Lu3ScB8 (P6/mmm)

This crystal was modelled from ScB2 (P6/mmm) by replacing 75% of the Sc by Lu in an ordered pattern.

How was it computed?
Structure relaxed by r2SCAN in a DFT program. Relaxed separately: the hybrid HSE06 and PBEsol.

Computing times, on virtual CPUs of a shared AMD EPYC server
Method | k-points | One run
r2SCAN | 9×6×6 | 35 s on 1 CPU
PBEsol | 9×6×6 | 19 s on 1 CPU
r2SCAN+SOC | 9×6×6 | 46 s on 2 CPUs
HSE06 | 9×6×6 | 41 s on 6 CPUs
HISS | 9×6×6 | 44 s on 6 CPUs
One run is the wall time to compute the 12-atom cell from scratch, at fixed geometry with those k-points, plus any analysis of its bands, orbitals and charges, which differs between methods.

HSE06 tends to make a metal's bands too wide and its moments too large, so a GGA is often nearer to measurement. The density of states is a broadened average over interpolated bands, and can be 20% or more from the value at the Fermi level itself.

Where are the atoms?
The crystal is hexagonal (P6/mmm). Its primitive cell in JSON:
{"lattice_angstrom": [[0.0, 0.0, 3.6509], [6.4188, 0.0, 0.0], [3.2094, 5.5589, 0.0]], "species": ["B", "B", "B", "B", "B", "B", "B", "B", "Sc", "Lu", "Lu", "Lu"], "fractional": [[0.5, 0.8353, 0.3293], [0.5, 0.8353, 0.8353], [0.5, 0.3333, 0.3333], [0.5, 0.3293, 0.8353], [0.5, 0.1647, 0.1647], [0.5, 0.1647, 0.6707], [0.5, 0.6707, 0.1647], [0.5, 0.6667, 0.6667], [0.0, 0.0, 0.0], [0.0, 0.0, 0.5], [0.0, 0.5, 0.0], [0.0, 0.5, 0.5]]}

What does the calculation predict?
Method | Formation energy (eV/atom) | Volume per atom (Å³) | Bulk modulus (GPa) | Density of states within 0.4 eV of E_F (states/eV per atom)
r2SCAN | −0.808 | 10.86 | n/a | 0.26
HSE06 | −0.759 | 10.90 | n/a | 0.22
PBEsol | −0.784 | 10.61 | 190 | 0.29

It has no band gap in r2SCAN, and the states at the Fermi level are mainly Lu d and B p. It has none in HSE06 or HISS either.

What is known of its stability?
At 0 K, r2SCAN finds no imaginary vibration at the zone centre. Its r2SCAN energy of mixing from ScB2 and LuB2 in the P6/mmm structure is +6 meV/atom.